AuGaSe2 (P3m1)

This crystal was derived from AuGaTe2 (P3m1; itself made from CdSe by substitution) by replacing Te by Se.

How was it computed?
Structure relaxed by PBE in the program Quantum ESPRESSO. Relaxed separately: the machine-learned potential MACE-MPA-0 and LDA (VASP).

Computing times, on virtual CPUs of a shared server
Method | k-points | One run
PBE (Quantum ESPRESSO) | 9×9×5 | 1.8 min on 6 CPUs
LDA (VASP) | 9×9×5 | not given
TPSS (VASP) | 9×9×5 | not given
MACE-MPA-0 | n/a | under 1 s on 1 CPU
One run is the wall time to compute the 4-atom cell from scratch, at fixed geometry with those k-points, plus any analysis of its bands, orbitals and charges, which differs between methods.

A machine-learned potential finds that this structure, once disturbed, distorts and gains at least 48 meV per atom. The density of states is a broadened average over interpolated bands, and can be 20% or more from the value at the Fermi level itself. The Fermi velocity is from interpolated bands, which at times puts it 10 to 20% too low.

Where are the atoms?
data_AuGaSe2
_symmetry_space_group_name_H-M 'P3m1'
_symmetry_Int_Tables_number 156
_cell_length_a 4.258
_cell_length_b 4.258
_cell_length_c 6.797
_cell_angle_alpha 90
_cell_angle_beta 90
_cell_angle_gamma 120
loop_
_atom_site_label
_atom_site_fract_x
_atom_site_fract_y
_atom_site_fract_z
Ga1 0 0 0.0233
Se1 0.3333 0.6667 0.8864
Se2 0 0 0.3851
Au1 0.3333 0.6667 0.4569

What does the calculation predict?
Formation energy (eV/atom): PBE gives −0.237, MACE-MPA-0 gives −0.259
Volume per atom (Å³): PBE gives 26.67, MACE-MPA-0 gives 26.34, LDA gives 24.43
Bulk modulus (GPa): MACE-MPA-0 gives 45
Density of states at E_F (states/eV per atom): PBE gives 0.25, LDA gives 0.31
Mean Fermi velocity (10⁵ m/s): PBE gives 3.7, LDA gives 3.4

It has no band gap in PBE.

What is known of its stability?
At 0 K, MACE-MPA-0 finds it unstable, with imaginary vibration in a supercell of 32 atoms (down to 27i cm⁻¹).